Crystal record: CoPtSe4 (P2/m)

The starting structure is a calculated one from the Alexandria database (agm005740245).

Method
r2SCAN+rVV10: meta-GGA DFT (our DFT code), gave the structure
rVV10: plane-wave DFT (our DFT code), relaxed for itself
PBEsol: plane-wave DFT (GPAW), at the r2SCAN+rVV10 geometry
optPBE-vdW: plane-wave DFT (VASP), relaxed for itself

Computing times, on virtual CPUs of a shared AMD EPYC server
Method | k-points | One run
r2SCAN+rVV10 (our DFT code) | 7×9×6 | 1.7 min on 1 CPU
r2SCAN+rVV10 (VASP) | 7×9×6 | not given
rVV10 (our DFT code) | 7×9×6 | 65 s on 1 CPU
PBEsol (GPAW) | 7×9×6 | not given
optPBE-vdW (VASP) | 7×9×6 | not given
r2SCAN (our DFT code) | 7×9×6 | 64 s on 1 CPU
HSE06 (our DFT code) | 7×9×6 | 1.7 min on 6 CPUs
PBEsol+DMFT (w2dynamics) | 10×8×6 | not given
One run is the wall time to compute the 6-atom cell from scratch, at fixed geometry with those k-points, plus any analysis of its bands, orbitals and charges, which differs between methods. DMFT's k-points and times are for primitive cells, which can have fewer atoms, and one run covers its bands and all the iterations of its loop.

The properties listed below are for a state with no moment on Co. optPBE-vdW is a nonlocal van der Waals functional whose exchange was fitted to molecular dimers. The density of states is a broadened average over interpolated bands, and can be 20% or more from the value at the Fermi level itself.

Properties
Property | r2SCAN+rVV10 | rVV10 | PBEsol | optPBE-vdW
Formation energy (eV/atom) | −0.385 | −0.309 | n/a | −0.331
Volume per atom (Å³) | 19.06 | 20.16 | n/a | 20.13
Bulk modulus (GPa) | n/a | 62 | n/a | 55
Density of states at E_F (states/eV per atom) | 0.28 | 0.38 | 0.35 | 0.38
Shear modulus (GPa) | n/a | 31 | n/a | 28
Highest phonon at Γ (cm⁻¹) | n/a | 255 | n/a | 260

It has no band gap in r2SCAN+rVV10, and the states at the Fermi level are mainly Se p and Co d. It has none in HSE06 either. Dynamical mean-field theory (PBEsol+DMFT in w2dynamics; U = 7.3 eV and J = 0.88 eV on Co d; a static U of 3 eV on Se p) describes the paramagnet at 600 K. Such results depend on U and J, and some true Mott insulators stay metals. The paramagnet is a Fermi liquid. It has a mass enhancement of 1.1 and no large unscreened d moment.

Stability
At 0 K, rVV10 finds no imaginary vibration at the zone centre.

Structure
Monoclinic, P2/m (No. 10), with a = 5.012 Å, b = 3.622 Å, c = 6.302 Å, β = 90.7°
Co 1a (0, 0, 0)
Se 2m (0.254, 0, 0.320), 2n (0.757, 1/2, 0.150)
Pt 1f (0, 1/2, 1/2)